Relaxed structures: Cu2HgI4

In Cu2HgI4, every I atom was replaced by Cl or Br. Each began in the structure of Cu2HgI4, and the atoms and the lattice relaxed within its symmetry.

Cu2HgI4 (I-42m), relaxed in LDA (VASP):
{"group": "I-42m", "cell": {"a": 5.906, "c": 12.147}, "sites": [["Cu", "4d", 0, 0.5, 0.25], ["Hg", "2b", 0, 0, 0.5], ["I", "8i", 0.2241, 0.2241, 0.8691]]}

Cu2HgCl4 (I-42m), relaxed in PBEsol (Quantum ESPRESSO):
{"group": "I-42m", "cell": {"a": 5.222, "c": 11.952}, "sites": [["Cl", "8i", 0.2365, 0.2365, 0.8614], ["Cu", "4d", 0, 0.5, 0.25], ["Hg", "2b", 0, 0, 0.5]]}

Cu2HgBr4 (I-42m), relaxed in PBEsol (Quantum ESPRESSO):
{"group": "I-42m", "cell": {"a": 5.573, "c": 11.979}, "sites": [["Br", "8i", 0.2289, 0.2289, 0.8659], ["Cu", "4d", 0, 0.5, 0.25], ["Hg", "2b", 0, 0, 0.5]]}

Cu2HgBr4 (I-42m), relaxed in LDA (VASP):
{"group": "I-42m", "cell": {"a": 5.494, "c": 11.56}, "sites": [["Br", "8i", 0.2222, 0.2222, 0.8684], ["Cu", "4d", 0, 0.5, 0.25], ["Hg", "2b", 0, 0, 0.5]]}
